Computed properties of WPtAu (I4mm)

WPtAu was modelled from WPtNi (I4mm) by replacing Ni by Au.

Our DFT code relaxed the cell in r2SCAN, with our DFT code's soft PAW datasets, plane waves to 500 eV, Gaussian smearing of 0.1 eV. A copy was also relaxed with PBEsol (our DFT code).

Computing times, on virtual CPUs of a shared AMD EPYC server
Method | k-points | One run
r2SCAN (our DFT code) | 13×13×13 | 71 s on 1 CPU
PBEsol (our DFT code) | 13×13×13 | 48 s on 1 CPU
r2SCAN+rVV10 (our DFT code) | 13×13×13 | 37 s on 1 CPU
HSEsol (our DFT code) | 11×11×11 | 61 s on 6 CPUs
HSE06 (our DFT code) | 11×11×11 | 68 s on 6 CPUs
RPA@r2SCAN (VASP) | n/a | not given
One run is the wall time to compute the 3-atom cell from scratch, at fixed geometry with those k-points, plus any analysis of its bands, orbitals and charges, which differs between methods. The RPA's time for a cell covers about twenty starts of its program, on the primitive cell and several k-meshes, which count as one run.

The plasma energy is the unscreened one, from the bands' slopes on the Fermi surface, which was sampled on a fine grid of its own, and not on the k-mesh. It is not the plasmon's energy, which is shifted by transitions between bands. Among metals that have been measured, Drude fits to optical data mostly come within 10% of such values for simple and noble metals. They are up to about 40% lower for transition metals and their compounds, and lower still for strongly correlated ones. The mean over directions is a root mean square. Spin-orbit coupling can matter with Au, Pt and W: in tests on metals with 5d elements, it lowered the plasma energy by 5% typically and 17% at most. The resistivity is only the part that phonons cause in a perfect, ordered crystal, by the Boltzmann equation with harmonic phonons and no thermal expansion. In tests, half of 74 compounds measured 1.1 to 2 times r2SCAN's value, or 1.2 to 2.1 times PBEsol's, in part from their defects. A quarter measured more, carbides often several times as much, and a few about a third less than was computed. Spin-orbit coupling is left out, and can matter with Au or Pt or W: in tests with Ta, W, Re, Ir and Pt, leaving it out put the resistivity 4 to 36% low. The mean over directions is the inverse of the mean conductivity, and is near a polycrystal's value.

The crystal is tetragonal (I4mm). Its primitive cell in fractional coordinates:
a, b, c = 2.812, 2.812, 6.392 Å; α, β, γ = 102.71°, 77.29°, 90°
Au 0.3457 0.6543 0.3086
W 0.0133 0.9867 0.9733
Pt 0.6641 0.3359 0.6718

Property | Method and value
Formation energy (eV/atom) | r2SCAN gives 0.008, PBEsol gives −0.041
Volume per atom (Å³) | r2SCAN gives 16.01, PBEsol gives 15.73
Resistivity from phonons at 300 K (mean over directions), in μΩ cm | PBEsol gives 16.2
Drude plasma energy (mean over directions), in eV | r2SCAN gives 5.78, PBEsol gives 5.96

It has no band gap in r2SCAN, and the states at the Fermi level are mainly W d and Pt d. It has none in HSEsol or HSE06 either.

At 0 K, PBEsol finds no imaginary vibration in a supercell of 375 atoms. The RPA's numerical error is about 5 meV per atom in a crystal with a clear gap and 15 in one without, or at times three times that, so it doesn't resolve smaller differences. In RPA@r2SCAN (VASP), at the r2SCAN geometry, this crystal's formation energy from the elements is 0.007 eV/atom.